TiCr2S6 (C2/m)

TiCr2S6 was built from TiCr2Te6 (C2/m) by replacing Te by S.

How was it computed?
rVV10: plane-wave DFT (our DFT code), gave the structure
r2SCAN+rVV10: meta-GGA DFT (VASP), at the rVV10 geometry

Computing times, on virtual CPUs of a shared AMD EPYC server
Method | k-points | One run
rVV10 (our DFT code) | 9×9×9 | 2.2 min on 2 CPUs
r2SCAN+rVV10 (VASP) | 9×9×9 | not given
OFR2 (VASP) | 9×9×9 | not given
HSE06 (our DFT code) | 5×5×5 | 1.7 min on 4 CPUs
HISS (our DFT code) | 5×5×5 | 2.2 min on 4 CPUs
PBEsol+DMFT (w2dynamics) | 10×10×4 | not given
One run is the wall time to compute the 9-atom cell from scratch, at fixed geometry with those k-points, plus any analysis of its bands, orbitals and charges, which differs between methods. DMFT's k-points and times are for primitive cells, which can have fewer atoms, and one run covers its bands and all the iterations of its loop.

The formation energy's elemental references include the S8 molecule. The density of states is a broadened average over interpolated bands, and can be 20% or more from the value at the Fermi level itself. Bulk TiCr2S6 was computed with parallel spins. At its relaxed geometry under rVV10, the lower of two antiparallel starts ends about 45 meV per magnetic atom higher, and no other order was tried. The geometry comes from the rVV10 functional, which tends to make lattice constants too large, by up to about 3%.

Where are the atoms?
The crystal is monoclinic (C2/m). Its primitive cell in extended XYZ format, in Å:
9
Lattice="0 -3.3957 0 -6.1407 1.6978 -0.9944 -2.7376 1.6978 -8.3123" pbc="T T T"
Ti 0 0 0
Cr -6.981 0 -3.703
Cr -1.897 0 -5.604
S -3.495 -1.698 -5.994
S -5.383 1.698 -3.313
S -6.453 0 -6.016
S -2.425 0 -3.291
S -1.661 -1.698 -0.49
S -7.218 1.698 -8.816

What does the calculation predict?
Property | rVV10 | r2SCAN+rVV10
Formation energy (eV/atom) | −0.937 | n/a
Spin moment per atom (μB) | 0.48 | 0.50
Volume per atom (Å³) | 18.23 | n/a
Density of states within 0.4 eV of E_F (states/eV per atom) | 0.53 | 0.44

It has no band gap in rVV10, and the states at the Fermi level are mainly S p and Cr d. Local-orbital LDA in the program CP2K has no result, as it failed a test of convergence. Dynamical mean-field theory (PBEsol+DMFT in w2dynamics; U = 4.5 eV and J = 0.7 eV on Cr d; U = 3.7 eV and J = 0.57 eV on Ti d; a static U of 3 eV on S p) describes the paramagnet at 600 K. Such results depend on U and J, and some true Mott insulators stay metals. The paramagnet is a bad metal, in which d electrons of Cr scatter too strongly to form quasiparticles, so it has no mass enhancement. It has unscreened d moments of up to 2.5 μB.